Relaxed structures: HgZnSeTe

In HgZnSeTe, every Zn atom was replaced by Mg or Cd. Each began in the structure of HgZnSeTe, and the atoms and the lattice relaxed within its symmetry.

HgZnSeTe (Pmm2), relaxed in LDA (GPAW):
{"group": "Pmm2", "cell": {"a": 4.215, "b": 4.267, "c": 6.037}, "sites": [["Hg", "1d", 0.5, 0.5, 0.5171], ["Se", "1c", 0.5, 0, 0.7743], ["Te", "1b", 0, 0.5, 0.2243], ["Zn", "1a", 0, 0, 0.9843]]}

HgMgSeTe (Pmm2), relaxed in LDA (GPAW):
{"group": "Pmm2", "cell": {"a": 4.396, "b": 4.425, "c": 6.069}, "sites": [["Hg", "1d", 0.5, 0.5, 0.485], ["Mg", "1a", 0, 0, 0.0239], ["Se", "1b", 0, 0.5, 0.2362], ["Te", "1c", 0.5, 0, 0.7549]]}

HgCdSeTe (Pmm2), relaxed in LDA (GPAW):
{"group": "Pmm2", "cell": {"a": 4.412, "b": 4.412, "c": 6.198}, "sites": [["Cd", "1a", 0, 0, 0.9832], ["Hg", "1d", 0.5, 0.5, 0.5149], ["Se", "1c", 0.5, 0, 0.7543], ["Te", "1b", 0, 0.5, 0.2477]]}

HgCdSeTe (Pmm2), held on the lattice of HgZnSeTe, relaxed in LDA (GPAW):
{"group": "Pmm2", "cell": {"a": 4.215, "b": 4.267, "c": 6.036}, "sites": [["Cd", "1a", 0, 0, 0.9839], ["Hg", "1d", 0.5, 0.5, 0.5178], ["Se", "1c", 0.5, 0, 0.7529], ["Te", "1b", 0, 0.5, 0.2454]]}

HgCdSeTe (Pmm2), held on the lattice of HgZnSeTe, relaxed in r2SCAN (VASP):
{"group": "Pmm2", "cell": {"a": 4.306, "b": 4.355, "c": 6.16}, "sites": [["Cd", "1a", 0, 0, 0.9831], ["Hg", "1d", 0.5, 0.5, 0.5179], ["Se", "1c", 0.5, 0, 0.7519], ["Te", "1b", 0, 0.5, 0.2471]]}
